Relaxed structures from a DFT study of Ba on Mg's site in MgAl2O4 (Fd-3m)

They can include metastable forms and reference structures, such as a clean host or a free molecule. Learned potentials proposed many of the starting structures, and made any amorphous part.

A periodic cell (24 Al, 1 Ba, 11 Mg and 48 O atoms, charge +1, net moment 1 μB), relaxed in HSE06:
84
Lattice="-8.0847 -4.0424 4.0424 -4.0424 4.0424 8.0847 -4.0424 8.0847 -4.0424" pbc="T T T"
Al -2.033 4.061 -2.016
Al -4.086 6.029 -1.977
O -6.01 6.137 -1.869
O -4.184 6.143 -0.056
Al -2.078 2.059 -0.023
Al -7.931 4.007 -0.022
Al -6.075 6.066 0.026
O -6.024 7.946 -0.045
O -3.946 1.912 0.112
O -6.13 4.14 0.127
O -8.009 5.91 0.125
Ba -11.022 4.935 0.93
Mg -7.038 1.008 1.008
Mg -7.107 9.109 1.005
O -3.954 0.118 1.908
O -2.143 1.909 1.907
O -10.223 1.961 1.872
O -7.998 4.141 1.891
O -6.188 5.932 1.929
Al -4.05 2.031 2.025
Al -6.063 4.032 2.045
O -8.219 -0.057 2.085
Al -2.092 -0.02 2.065
O -5.957 2.135 2.14
O -4.165 3.932 2.144
Al -8.047 6.099 2.069
O -8.159 8.024 2.168
O -12.405 3.825 2.29
O -9.887 6.326 2.279
Mg -5.046 -1.005 3.03
Mg -9.09 3.018 3.05
Mg -5.055 7.057 3.025
O -8.338 -1.76 3.818
O -10.049 -0.044 3.909
O -4.161 2.142 3.933
O -5.959 3.931 3.941
Al -8.118 0.059 4.02
Al -6.062 2.017 4.043
Al -4.063 4.043 4.032
O -8.163 6.197 3.979
O -9.969 8.037 3.986
Al -12.166 4.013 4.103
O -10.224 4.159 4.138
O -12.008 5.943 4.14
Al -10.077 6.097 4.095
Al -8.09 8.102 4.056
O -6.178 0.101 4.16
O -7.967 1.923 4.16
O -6.174 8.167 4.151
O -7.941 10.047 4.156
Mg -11.124 9.127 5.038
Mg -11.132 1.014 5.086
Mg -7.079 5.041 5.058
O -7.97 0.117 5.95
O -6.178 1.925 5.952
O -12.009 4.14 5.965
O -3.903 4.155 5.963
O -10.2 5.947 5.961
Al -12.096 6.037 6.033
O -7.973 8.222 5.952
Al -6.042 0.059 6.1
Al -8.09 2.024 6.068
Al -10.092 4.036 6.054
O -13.999 6.141 6.12
O -5.995 6.2 6.138
O -12.194 7.941 6.125
O -9.995 2.14 6.169
O -8.194 3.93 6.175
Mg -9.084 -1.022 7.048
Mg -5.067 3.035 7.065
Mg -9.069 7.077 7.059
O -13.805 7.762 7.723
O -12.19 6.136 7.936
O -8.204 2.139 7.972
O -9.991 3.93 7.969
O -10.22 0.117 8.132
Al -10.106 2.044 8.066
Al -8.084 4.044 8.077
Al -14.117 5.925 8.052
O -12.015 1.908 8.188
O -6.168 4.161 8.207
Al -10.078 -0.022 9.936
O -10.214 1.887 10.002
Al -12.167 2.066 10.056

A periodic cell (24 Al, 1 Ba, 11 Mg and 48 O atoms, charge +4, net moment 2 μB), relaxed in HSE06:
84
Lattice="-8.0847 -4.0424 4.0424 -4.0424 4.0424 8.0847 -4.0424 8.0847 -4.0424" pbc="T T T"
Al -4.088 5.907 -2.033
O -5.969 6.15 -1.888
O -9.894 4.476 -0.225
O -4.133 6.202 -0.117
O -5.924 7.993 -0.08
Al -2.009 2.026 0.015
Al -7.934 4.081 -0.019
Al -6.022 6.09 -0.014
O -6.127 4.182 0.143
O -3.889 1.913 0.171
O -7.932 6.009 0.15
O -10.703 3.611 0.312
Mg -7.095 1.057 1.018
Mg -7.098 9.126 1.015
Ba -10.921 5.721 1.637
O -3.933 0.139 1.946
O -10.283 1.844 1.905
O -2.055 1.899 1.948
O -8.058 4.245 1.885
O -6.047 5.964 1.91
Al -2.105 0.005 2.03
Al -5.98 4.039 2.03
Al -7.801 6.085 2.035
O -8.217 -0.071 2.111
Al -4.014 2.039 2.051
O -5.961 2.166 2.131
O -4.115 3.935 2.141
O -8.288 7.891 2.096
O -12.323 3.776 2.242
Mg -5.052 -0.959 3.035
Mg -9.127 3.018 3.03
Mg -4.981 7.057 3.086
O -10.065 7.869 3.84
O -8.222 -1.842 3.884
O -10.011 -0.089 3.938
O -5.956 3.991 3.901
O -8.301 6.119 3.857
Al -8.12 0.076 4.001
Al -6.075 2.107 4.009
O -4.166 2.162 3.95
Al -4.046 4.078 4.049
Al -8.127 8.008 4.047
O -6.234 8.088 4.125
O -8.093 9.847 4.135
O -6.169 0.128 4.232
O -7.976 1.952 4.161
Al -12.14 4.051 4.208
O -10.242 4.233 4.164
O -11.999 5.981 4.177
Al -10.09 6.09 4.398
Mg -11.129 9.121 5.015
Mg -11.093 1.019 5.078
Mg -7.073 5.05 5.064
O -8.02 8.094 5.938
O -7.92 0.139 5.977
O -6.177 2.113 5.952
O -12.029 4.212 6.032
O -3.871 4.18 5.956
Al -6.03 0.381 6.09
Al -8.124 2.12 6.059
O -10.258 5.985 6.137
Al -12.183 6.105 6.145
Al -6.076 8.016 6.09
O -10.012 2.185 6.175
O -8.236 4.005 6.189
Al -10.113 4.054 6.165
O -14.079 6.237 6.23
O -5.958 6.159 6.178
O -12.219 7.991 6.172
Mg -9.137 -0.931 7.104
Mg -4.992 3.139 7.122
Mg -9.041 7.058 7.194
O -8.19 2.169 7.954
O -10 3.966 8.019
O -12.356 6.272 8.041
Al -10.101 2.08 8.091
Al -8.079 4.071 8.108
Al -14.21 5.852 8.082
O -10.215 0.165 8.155
O -11.99 1.922 8.219
O -6.162 4.159 8.244
Al -10.074 0.058 9.942
O -10.177 1.951 9.978
Al -12.113 2.047 10.102

A periodic cell (24 Al, 1 Ba, 11 Mg and 48 O atoms, charge +3, net moment 1 μB), relaxed in HSE06:
84
Lattice="-8.0847 -4.0424 4.0424 -4.0424 4.0424 8.0847 -4.0424 8.0847 -4.0424" pbc="T T T"
Al -4.065 6.039 -2.017
Al -6.068 8.079 -2.006
O -5.983 6.137 -1.889
O -4.135 6.158 -0.096
O -5.964 7.965 -0.06
Al -2.029 2.034 0.008
Al -7.918 4.019 0.036
Al -6.012 6.074 -0.012
O -6.123 4.165 0.136
O -3.906 1.915 0.167
O -8 5.947 0.201
O -9.74 3.958 0.525
Mg -7.055 1.023 1.034
Mg -7.105 9.098 1.016
Ba -10.996 5.734 1.624
O -3.91 0.121 1.947
O -10.243 1.854 1.885
O -2.065 1.916 1.94
O -6.041 5.967 1.909
Al -5.985 4.026 2.039
O -7.894 4.192 1.975
O -8.233 -0.059 2.101
Al -4.004 2.017 2.057
O -5.936 2.14 2.141
O -4.116 3.925 2.145
Al -7.795 6.07 2.058
O -8.298 7.896 2.109
O -12.286 3.856 2.191
Mg -5.037 -0.977 3.047
Mg -9.119 3.034 3.017
Mg -4.971 7.082 3.044
O -8.261 -1.808 3.853
O -10.029 -0.071 3.933
O -5.948 3.98 3.907
O -8.308 6.138 3.864
O -10.063 7.91 3.865
Al -8.135 0.088 3.988
Al -6.066 2.098 4.016
O -4.157 2.151 3.954
Al -4.064 4.083 4.027
Al -12.158 4.006 4.09
O -10.23 4.247 4.14
Al -8.127 8.059 4.055
O -6.232 8.075 4.115
O -7.988 9.932 4.12
O -6.174 0.134 4.226
O -7.976 1.956 4.16
O -11.998 6.021 4.177
Al -10.097 6.1 4.381
Mg -11.112 1.024 5.082
Mg -7.078 5.044 5.052
Mg -11.176 9.101 5.077
O -3.974 4.198 5.87
O -8.023 8.159 5.922
O -7.936 0.156 5.978
O -6.176 2.106 5.962
O -12.015 4.199 5.964
Al -6.04 0.369 6.093
Al -8.125 2.112 6.065
Al -10.12 4.049 6.138
O -10.252 6.002 6.122
Al -12.189 6.079 6.12
Al -6.101 8.044 6.091
O -10.008 2.175 6.177
O -8.236 3.995 6.185
O -14.084 6.195 6.234
O -5.999 6.185 6.165
O -12.326 8.002 6.272
Mg -9.153 -0.921 7.103
Mg -4.986 3.154 7.131
Mg -9.02 7.085 7.167
O -14.746 8.169 7.746
O -8.196 2.154 7.97
O -9.989 3.953 8.008
O -12.284 6.156 8.009
Al -10.104 2.076 8.103
Al -8.068 4.063 8.115
Al -14.156 5.827 8.093
O -10.224 0.164 8.175
O -11.988 1.948 8.194
O -6.174 4.172 8.225
Al -10.161 0.035 9.97
O -10.215 1.937 10.013
Al -12.153 2.066 10.077

A periodic cell (24 Al, 12 Mg and 48 O atoms), relaxed in DD-RSH-CAM:
84
Lattice="-8.0847 -4.0424 4.0424 -4.0424 4.0424 8.0847 -4.0424 8.0847 -4.0424" pbc="T T T"
Al -2.021 4.042 -2.021
Al -4.042 6.064 -2.021
O -5.949 6.178 -1.907
O -9.992 3.928 -0.114
O -4.157 6.178 -0.114
O -5.95 7.971 -0.114
Al -2.021 2.021 0
Al -8.085 4.042 0
Al -6.064 6.064 0
O -3.928 1.907 0.114
O -6.178 4.156 0.114
O -7.971 5.949 0.114
Mg -7.074 1.011 1.011
Mg -11.117 5.053 1.011
Mg -7.074 9.095 1.011
O -3.928 0.114 1.907
O -10.22 1.907 1.907
O -2.135 1.907 1.907
O -7.971 4.156 1.907
O -6.178 5.949 1.907
Al -2.021 0 2.021
Al -4.042 2.021 2.021
Al -6.064 4.042 2.021
Al -8.085 6.064 2.021
O -8.199 -0.114 2.135
O -5.949 2.135 2.135
O -12.241 3.928 2.135
O -4.156 3.928 2.135
O -9.992 6.178 2.135
O -8.199 7.971 2.135
Mg -5.053 -1.011 3.032
Mg -9.095 3.032 3.032
Mg -5.053 7.074 3.032
O -8.199 -1.907 3.928
O -9.992 -0.114 3.928
O -4.157 2.135 3.928
O -5.95 3.928 3.928
O -8.199 6.178 3.928
O -9.992 7.971 3.928
Al -8.085 0 4.042
Al -6.064 2.021 4.042
Al -12.127 4.042 4.042
Al -4.042 4.042 4.042
Al -10.106 6.064 4.042
Al -8.085 8.085 4.042
O -6.178 0.114 4.156
O -7.97 1.907 4.157
O -10.22 4.156 4.156
O -12.013 5.949 4.157
O -6.178 8.199 4.156
O -7.971 9.992 4.157
Mg -11.117 1.011 5.053
Mg -7.074 5.053 5.053
Mg -11.117 9.095 5.053
O -7.971 0.114 5.95
O -6.178 1.907 5.949
O -12.013 4.156 5.95
O -3.928 4.156 5.95
O -10.22 5.949 5.949
O -7.971 8.199 5.95
Al -6.064 0 6.064
Al -8.085 2.021 6.064
Al -10.106 4.042 6.064
Al -12.127 6.064 6.064
O -9.992 2.135 6.178
O -8.199 3.928 6.178
O -14.034 6.178 6.178
O -5.949 6.178 6.178
O -12.241 7.971 6.178
Mg -9.095 -1.011 7.074
Mg -5.053 3.032 7.074
Mg -9.095 7.074 7.074
O -8.199 2.135 7.971
O -9.992 3.928 7.971
O -12.241 6.178 7.971
Al -10.106 2.021 8.085
Al -8.085 4.042 8.085
Al -14.148 6.064 8.085
O -10.22 0.114 8.199
O -12.013 1.907 8.199
O -6.178 4.156 8.199
O -10.22 1.907 9.992
Al -10.106 0 10.106
Al -12.127 2.021 10.106

A periodic cell (24 Al, 1 Ba, 11 Mg and 48 O atoms, charge +2), relaxed in DD-RSH-CAM:
84
Lattice="-8.0847 -4.0424 4.0424 -4.0424 4.0424 8.0847 -4.0424 8.0847 -4.0424" pbc="T T T"
Al -4.05 6.02 -2.034
O -5.983 6.133 -1.905
O -9.92 3.824 -0.212
O -4.172 6.107 -0.116
O -5.998 7.9 -0.091
Al -2.043 2.018 -0.046
Al -8.064 3.975 -0.042
Al -6.046 6.025 -0.046
O -3.923 1.894 0.103
O -6.196 4.14 0.108
O -8.014 5.939 0.158
Mg -7.053 0.985 0.984
Mg -7.086 9.08 0.97
Ba -10.811 5.368 1.307
O -3.913 0.104 1.883
O -10.229 1.892 1.862
O -2.097 1.894 1.895
O -8.008 4.206 1.902
O -6.07 5.927 1.896
Al -2.033 -0.021 2.009
Al -4.005 2.008 2
Al -6.003 4.011 1.983
Al -7.81 6.069 2.027
O -8.218 -0.102 2.07
O -5.946 2.135 2.09
O -4.13 3.896 2.118
O -8.279 7.902 2.09
O -12.329 3.813 2.195
Mg -5.022 -1.005 2.977
Mg -9.082 2.972 2.982
Mg -4.984 7.044 3.06
O -10.406 7.253 3.22
O -8.287 -1.843 3.808
O -10.031 -0.096 3.865
Al -8.158 0.04 3.949
Al -6.074 2.092 3.946
O -4.176 2.117 3.904
O -5.946 3.95 3.869
O -8.279 6.14 3.857
Al -4.02 4.023 4.026
Al -8.001 8.1 4.038
O -6.175 0.088 4.109
O -7.945 1.925 4.093
Al -12.197 3.944 4.08
O -10.22 4.095 4.11
O -9.861 8.216 4.103
O -6.18 8.152 4.102
O -7.955 9.97 4.12
O -12.051 5.811 4.189
Al -10.087 5.85 4.306
Mg -11.112 0.98 5.044
Mg -7.076 5.017 5.03
Mg -11.239 9.177 5.127
O -8.008 0.162 5.826
Al -6.048 0.281 5.874
O -6.177 2.017 5.886
O -3.918 4.139 5.918
O -7.965 8.166 5.912
Al -8.131 2.045 6.009
O -11.984 4.088 5.964
O -10.215 5.889 6.037
Al -14.148 8.037 6.03
Al -6.071 8.063 6.029
O -8.233 3.924 6.145
Al -10.128 3.954 6.14
Al -12.178 5.992 6.073
O -14.043 6.106 6.148
O -5.98 6.17 6.11
O -12.219 7.899 6.137
O -10.002 2.107 6.165
Mg -9.062 -1.009 7.078
Mg -5.018 3.073 7.087
Mg -9.07 7.08 7.092
O -8.195 2.119 7.918
O -9.975 3.881 7.989
O -12.228 6.121 7.954
Al -10.088 1.982 8.093
Al -8.071 4.034 8.061
Al -14.14 6.03 8.053
O -10.196 0.084 8.186
O -11.976 1.874 8.187
O -6.184 4.148 8.179
O -10.189 1.873 9.995
Al -12.138 2.008 10.059

A periodic cell (24 Al, 1 Ba, 11 Mg and 48 O atoms), relaxed in DD-RSH-CAM:
84
Lattice="-8.0847 -4.0424 4.0424 -4.0424 4.0424 8.0847 -4.0424 8.0847 -4.0424" pbc="T T T"
Al -4.091 6.014 -1.978
Al -6.137 8.041 -1.972
O -6.029 6.122 -1.862
O -4.345 7.801 -1.727
Al -2.084 2.071 -0.046
Al -8.02 3.988 -0.045
Al -6.094 6.042 0.025
O -4.205 6.115 -0.043
O -6.029 7.927 -0.049
O -3.945 1.91 0.111
O -6.173 4.129 0.131
O -8.001 5.918 0.14
Mg -7.034 1.01 0.989
Ba -11.118 5.04 1.002
Mg -7.088 9.107 1.003
O -3.95 0.116 1.905
O -10.238 1.95 1.886
O -2.134 1.903 1.902
O -7.981 4.145 1.91
O -6.178 5.928 1.934
Al -10.119 0.04 2.004
Al -4.043 2.026 2.025
Al -6.074 4.027 2.035
O -8.226 -0.038 2.069
O -5.946 2.128 2.143
O -4.163 3.917 2.149
Al -8.028 6.096 2.071
Al -10.06 8.144 2.063
O -8.143 8.038 2.171
O -9.822 6.347 2.302
Mg -5.047 -1.019 3.037
Mg -9.092 3.016 3.031
Mg -5.063 7.084 3.03
O -8.369 -1.729 3.755
O -10.055 -0.038 3.898
O -4.16 2.136 3.928
O -5.949 3.916 3.935
Al -8.123 0.064 4
Al -6.058 2.014 4.04
Al -4.049 4.038 4.043
O -8.137 6.213 3.986
O -9.952 8.039 3.981
Al -12.168 3.988 4.104
O -10.214 4.146 4.142
O -11.983 5.918 4.123
Al -10.051 6.096 4.095
Al -8.071 8.12 4.052
O -6.173 8.219 4.146
O -6.179 0.105 4.163
O -7.964 1.917 4.16
O -7.957 10.039 4.167
Mg -11.12 9.107 5.036
Mg -11.135 1.01 5.09
Mg -7.073 5.036 5.05
O -7.961 0.105 5.945
O -6.174 1.92 5.949
O -3.92 4.166 5.949
O -10.189 5.928 5.945
Al -10.089 4.027 6.05
O -11.992 4.13 5.95
Al -12.099 6.042 6.03
Al -14.095 8.041 5.987
O -7.977 8.219 5.951
Al -8.083 2.014 6.066
O -13.986 6.122 6.094
O -6.009 6.22 6.115
O -12.172 7.927 6.094
O -9.981 2.128 6.178
O -8.188 3.917 6.175
Mg -9.086 -1.019 7.076
Mg -5.054 3.039 7.07
Mg -9.093 7.083 7.061
O -13.852 7.802 7.779
O -12.166 6.115 7.919
O -8.196 2.136 7.964
O -9.974 3.917 7.96
Al -14.101 6.015 8.032
Al -10.098 2.026 8.08
Al -8.08 4.038 8.074
O -10.219 0.116 8.174
O -12.013 1.91 8.179
O -6.174 4.166 8.204
O -10.222 1.903 9.989
Al -12.169 2.071 10.04

A periodic cell (24 Al, 1 Ba, 11 Mg and 48 O atoms, charge +1, net moment 1 μB), relaxed in DD-RSH-CAM:
84
Lattice="-8.0847 -4.0424 4.0424 -4.0424 4.0424 8.0847 -4.0424 8.0847 -4.0424" pbc="T T T"
Al -2.036 4.058 -2.016
Al -4.094 6.025 -1.969
Al -6.129 8.054 -1.977
O -6.015 6.13 -1.859
Al -2.074 2.057 -0.032
Al -7.919 4.014 -0.015
Al -6.073 6.066 0.03
O -4.191 6.138 -0.047
O -6.023 7.94 -0.044
O -3.937 1.906 0.112
O -6.133 4.139 0.131
O -8.003 5.905 0.134
Mg -7.042 1.015 1
Ba -11.063 4.979 0.963
Mg -7.098 9.112 1.01
O -3.943 0.116 1.904
O -2.138 1.902 1.9
O -10.229 1.951 1.87
O -7.988 4.143 1.888
O -6.188 5.928 1.93
Al -4.043 2.026 2.023
Al -6.058 4.03 2.046
O -8.226 -0.053 2.074
O -5.948 2.136 2.14
O -4.165 3.924 2.147
Al -8.04 6.103 2.078
Al -10.076 8.141 2.059
O -8.152 8.027 2.176
O -12.41 3.798 2.299
O -9.861 6.333 2.287
Mg -5.042 -1.008 3.028
Mg -9.091 3.017 3.046
Mg -5.054 7.06 3.024
O -8.346 -1.75 3.787
O -10.049 -0.047 3.901
O -4.16 2.143 3.928
O -5.952 3.924 3.934
Al -8.118 0.058 4.009
Al -6.06 2.013 4.04
Al -4.063 4.041 4.027
O -8.16 6.202 3.984
O -9.965 8.037 3.986
Al -12.167 4.008 4.101
O -10.225 4.162 4.144
O -12.006 5.942 4.144
Al -10.072 6.099 4.093
Al -8.094 8.099 4.06
O -6.178 0.104 4.16
O -7.963 1.916 4.158
O -6.179 8.172 4.153
O -7.938 10.038 4.163
Mg -11.129 9.12 5.044
Mg -11.13 1.01 5.085
Mg -7.077 5.038 5.055
O -7.964 0.115 5.941
O -6.178 1.917 5.946
O -12.008 4.15 5.959
O -3.9 4.159 5.953
O -10.208 5.947 5.954
Al -12.104 6.046 6.037
O -7.972 8.225 5.952
Al -8.088 2.021 6.064
Al -10.093 4.038 6.053
O -14.006 6.159 6.138
O -5.999 6.205 6.131
O -12.212 7.947 6.139
O -9.991 2.144 6.172
O -8.196 3.924 6.176
Mg -9.084 -1.02 7.046
Mg -5.062 3.03 7.062
Mg -9.068 7.073 7.06
O -13.815 7.769 7.737
O -12.206 6.152 7.939
O -8.208 2.139 7.964
O -9.986 3.927 7.963
O -10.221 0.12 8.135
Al -10.106 2.047 8.06
Al -8.081 4.042 8.075
Al -14.126 5.914 8.061
O -12.012 1.906 8.186
O -6.169 4.16 8.206
Al -10.084 -0.013 9.926
O -10.218 1.885 9.992
Al -12.173 2.073 10.046

A periodic cell (24 Al, 1 Ba, 11 Mg and 48 O atoms, charge +4, net moment 2 μB), relaxed in DD-RSH-CAM:
84
Lattice="-8.0847 -4.0424 4.0424 -4.0424 4.0424 8.0847 -4.0424 8.0847 -4.0424" pbc="T T T"
Al -4.083 5.889 -2.027
O -5.959 6.157 -1.886
O -9.885 4.454 -0.217
O -4.135 6.207 -0.12
O -5.906 7.992 -0.098
Al -2.016 2.031 0.011
Al -7.925 4.083 -0.013
Al -6.01 6.091 -0.016
O -3.892 1.913 0.173
O -6.128 4.182 0.151
O -7.919 6.004 0.152
O -10.67 3.605 0.314
Mg -7.09 1.055 1.025
Mg -7.089 9.125 1.006
Ba -10.935 5.74 1.618
O -3.935 0.144 1.941
O -10.286 1.829 1.9
O -2.065 1.897 1.942
O -8.051 4.25 1.884
O -6.051 5.961 1.911
Al -2.123 0.008 2.024
Al -4.018 2.044 2.049
Al -5.973 4.042 2.034
Al -7.795 6.083 2.032
O -8.222 -0.071 2.115
O -5.957 2.174 2.138
O -4.118 3.932 2.148
O -8.293 7.887 2.097
O -12.331 3.776 2.214
Mg -5.049 -0.962 3.032
Mg -9.125 3.015 3.032
Mg -4.981 7.052 3.09
O -10.061 7.868 3.836
O -8.235 -1.827 3.875
O -10.013 -0.089 3.935
O -4.168 2.165 3.948
O -5.949 3.986 3.902
O -8.308 6.126 3.852
Al -8.128 0.081 3.998
Al -6.074 2.11 4.009
Al -8.128 8.01 4.044
Al -4.044 4.078 4.052
O -6.237 8.088 4.125
O -8.08 9.844 4.139
O -6.173 0.132 4.235
O -7.974 1.947 4.166
Al -12.136 4.045 4.225
O -10.251 4.236 4.166
O -11.993 5.973 4.179
Al -10.093 6.089 4.397
Mg -11.133 9.126 5.022
Mg -11.1 1.024 5.076
Mg -7.072 5.049 5.064
O -6.183 2.102 5.948
O -8.021 8.094 5.934
O -7.918 0.142 5.976
O -12.025 4.214 6.034
O -3.867 4.184 5.961
Al -6.032 0.382 6.087
Al -8.128 2.121 6.063
O -10.259 5.981 6.127
Al -6.076 8.017 6.093
O -10.009 2.189 6.182
O -8.24 4 6.191
Al -10.111 4.054 6.17
Al -12.182 6.109 6.15
O -14.072 6.239 6.238
O -5.959 6.167 6.179
O -12.222 7.988 6.179
Mg -9.145 -0.931 7.106
Mg -5.003 3.134 7.12
Mg -9.045 7.057 7.192
O -8.194 2.175 7.952
O -9.997 3.964 8.013
O -12.354 6.273 8.037
Al -10.102 2.083 8.096
Al -8.083 4.075 8.104
Al -14.205 5.838 8.087
O -10.217 0.166 8.165
O -11.988 1.917 8.225
O -6.171 4.165 8.244
Al -10.075 0.065 9.942
O -10.18 1.948 9.97
Al -12.115 2.05 10.102

A periodic cell (24 Al, 1 Ba, 11 Mg and 48 O atoms, charge +3, net moment 1 μB), relaxed in DD-RSH-CAM:
84
Lattice="-8.0847 -4.0424 4.0424 -4.0424 4.0424 8.0847 -4.0424 8.0847 -4.0424" pbc="T T T"
Al -2.061 4.004 -1.989
Al -4.065 6.035 -2.013
Al -6.073 8.075 -2.002
O -5.979 6.138 -1.881
O -10.665 4.162 -0.356
O -4.141 6.157 -0.092
O -5.96 7.96 -0.056
Al -2.033 2.039 0.005
Al -7.908 4.021 0.036
Al -6.01 6.074 -0.009
O -6.124 4.165 0.143
O -3.901 1.914 0.17
O -7.984 5.943 0.203
O -9.739 3.964 0.491
Mg -7.053 1.021 1.034
Mg -7.102 9.103 1.016
Ba -11.027 5.713 1.619
O -3.905 0.127 1.944
O -10.245 1.849 1.88
O -2.066 1.913 1.936
O -6.05 5.962 1.911
Al -5.985 4.025 2.043
O -7.893 4.194 1.965
O -8.238 -0.06 2.1
Al -4.006 2.018 2.056
O -5.935 2.145 2.147
Al -7.791 6.068 2.055
O -8.302 7.892 2.115
O -12.304 3.841 2.211
O -4.123 3.921 2.152
Mg -5.034 -0.977 3.044
Mg -9.113 3.031 3.025
Mg -4.974 7.077 3.044
O -8.275 -1.791 3.841
O -10.029 -0.07 3.93
O -4.16 2.154 3.949
O -5.946 3.973 3.906
O -8.314 6.142 3.857
O -10.058 7.904 3.859
Al -8.14 0.09 3.982
Al -6.065 2.099 4.015
Al -4.068 4.084 4.028
Al -12.161 3.997 4.102
O -10.237 4.251 4.147
Al -8.127 8.061 4.056
O -6.236 8.079 4.119
O -7.978 9.933 4.125
O -6.176 0.138 4.23
O -7.972 1.948 4.165
O -11.994 6.02 4.186
Al -10.098 6.098 4.384
Mg -11.114 1.022 5.087
Mg -7.076 5.042 5.055
Mg -11.175 9.11 5.077
O -3.965 4.202 5.868
O -8.02 8.162 5.919
O -7.931 0.155 5.976
O -6.179 2.091 5.959
O -12.011 4.2 5.966
Al -6.043 0.367 6.088
Al -8.126 2.113 6.066
Al -10.118 4.049 6.142
O -10.251 5.997 6.112
Al -12.188 6.076 6.128
O -10.002 2.18 6.18
O -8.237 3.989 6.189
O -14.078 6.202 6.247
O -5.997 6.193 6.165
O -12.326 7.998 6.275
Mg -9.161 -0.917 7.109
Mg -4.991 3.152 7.124
Mg -9.021 7.084 7.168
O -8.2 2.161 7.966
O -9.986 3.95 8.003
O -12.285 6.161 8.007
Al -10.107 2.08 8.099
Al -8.068 4.066 8.116
Al -14.15 5.813 8.1
O -10.228 0.168 8.175
O -11.988 1.947 8.195
O -6.175 4.178 8.229
Al -10.155 0.039 9.953
O -10.216 1.936 9.997
Al -12.155 2.069 10.073

A periodic cell (24 Al, 1 Ba, 11 Mg and 48 O atoms, charge +1, net moment 1 μB), relaxed in DD-RSH-CAM:
84
Lattice="-8.0847 -4.0424 4.0424 -4.0424 4.0424 8.0847 -4.0424 8.0847 -4.0424" pbc="T T T"
Al -4.088 6.014 -1.99
Al -6.129 8.048 -1.985
O -6.023 6.121 -1.874
O -9.846 3.772 -0.285
O -4.191 6.12 -0.063
O -6.013 7.927 -0.057
Al -2.082 2.064 -0.037
Al -8.029 3.986 -0.045
Al -6.074 6.039 0.002
O -3.941 1.911 0.121
O -6.182 4.136 0.135
O -8.004 5.93 0.156
Mg -7.043 1.005 0.994
Mg -7.091 9.1 0.995
Ba -11.065 5.101 1.064
O -3.943 0.118 1.909
O -10.245 1.943 1.882
O -2.126 1.904 1.909
O -7.987 4.171 1.916
O -6.134 5.931 1.926
Al -4.035 2.024 2.029
Al -6.05 4.018 2.029
Al -7.924 6.074 2.047
O -8.228 -0.048 2.08
O -5.951 2.128 2.141
O -4.153 3.914 2.147
O -8.182 8.001 2.157
O -12.41 3.774 2.279
O -9.784 6.397 2.346
Mg -5.045 -1.007 3.03
Mg -9.092 3.01 3.034
Mg -5.036 7.088 3.043
O -8.355 -1.756 3.774
O -10.048 -0.046 3.899
O -4.166 2.137 3.931
O -5.953 3.929 3.926
O -9.97 8.002 3.947
Al -8.132 0.06 3.996
Al -6.063 2.039 4.025
Al -4.048 4.043 4.045
O -8.177 6.201 3.951
Al -12.172 3.985 4.096
O -10.21 4.17 4.14
O -11.97 5.928 4.125
Al -8.075 8.118 4.054
O -6.187 8.206 4.138
O -6.176 0.11 4.183
O -7.966 1.916 4.161
Al -10.079 6.073 4.205
O -7.974 10.018 4.154
Mg -11.133 9.101 5.037
Mg -11.13 1.008 5.084
Mg -7.077 5.038 5.054
O -6.181 1.969 5.946
O -11.993 4.135 5.945
O -3.921 4.17 5.948
O -7.989 8.207 5.941
O -7.945 0.11 5.952
O -10.2 5.931 5.995
Al -14.112 8.047 5.995
Al -6.08 8.114 6.048
Al -6.048 0.174 6.081
Al -8.102 2.039 6.065
Al -10.099 4.018 6.076
Al -12.125 6.038 6.054
O -14 6.119 6.103
O -6.009 6.217 6.12
O -12.184 7.926 6.115
O -9.985 2.131 6.177
O -8.204 3.928 6.175
Mg -9.095 -1.007 7.083
Mg -5.051 3.067 7.077
Mg -9.084 7.088 7.093
O -12.191 6.12 7.937
O -8.197 2.138 7.961
O -9.98 3.913 7.971
Al -14.117 6.013 8.038
Al -10.099 2.023 8.092
Al -8.082 4.043 8.081
O -10.219 0.116 8.182
O -12.008 1.91 8.187
O -6.178 4.171 8.207
O -10.22 1.902 10.002
Al -12.166 2.064 10.047
